Relaxed structures: HfTi4N5

One point defect at a time was put into HfTi4N5: N vacancy (site 1 of 3); Ti-on-Hf antisite. The perfect cell has 40 atoms. Its lattice was held, and the atoms relaxed.

A neutral N vacancy (site 1 of 3) in HfTi4N5 (R-3m), 40-atom cell, relaxed in r2SCAN:
{"group": "R3m", "cell": {"a": 6.091, "c": 37.084}, "sites": [["Hf", "3a", 0, 0, 0.4994], ["Hf", "9b", 0.1667, 0.3335, 0.8335], ["N", "3a", 0, 0, 0], ["N", "3a", 0, 0, 0.2024], ["N", "3a", 0, 0, 0.3986], ["N", "3a", 0, 0, 0.6018], ["N", "9b", 0.0011, 0.5005, 0.7972], ["N", "9b", 0.0026, 0.5013, 0.3988], ["N", "9b", 0.0028, 0.5014, 0.2029], ["N", "9b", 0.1667, 0.3334, 0.3334], ["N", "9b", 0.1672, 0.3343, 0.9349], ["Ti", "3a", 0, 0, 0.0976], ["Ti", "3a", 0, 0, 0.3007], ["Ti", "3a", 0, 0, 0.6993], ["Ti", "3a", 0, 0, 0.9031], ["Ti", "9b", 0.0037, 0.5019, 0.6996], ["Ti", "9b", 0.0108, 0.5054, 0.0966], ["Ti", "9b", 0.1671, 0.3342, 0.634], ["Ti", "9b", 0.168, 0.336, 0.2358]]}

A neutral N vacancy (site 1 of 3) in HfTi4N5 (R-3m), 40-atom cell, relaxed in PBEsol:
{"group": "R3m", "cell": {"a": 6.049, "c": 36.862}, "sites": [["Hf", "3a", 0, 0, 0.4995], ["Hf", "9b", 0.1674, 0.3348, 0.8336], ["N", "3a", 0, 0, 0], ["N", "3a", 0, 0, 0.2027], ["N", "3a", 0, 0, 0.3984], ["N", "3a", 0, 0, 0.6018], ["N", "9b", 0.0008, 0.5004, 0.7969], ["N", "9b", 0.0017, 0.5009, 0.2031], ["N", "9b", 0.0026, 0.5013, 0.3987], ["N", "9b", 0.1667, 0.3334, 0.3334], ["N", "9b", 0.1671, 0.3342, 0.935], ["Ti", "3a", 0, 0, 0.0976], ["Ti", "3a", 0, 0, 0.3007], ["Ti", "3a", 0, 0, 0.6993], ["Ti", "3a", 0, 0, 0.9031], ["Ti", "9b", 0.0033, 0.5017, 0.6995], ["Ti", "9b", 0.0117, 0.5059, 0.0964], ["Ti", "9b", 0.1671, 0.3341, 0.634], ["Ti", "9b", 0.1677, 0.3355, 0.2358]]}
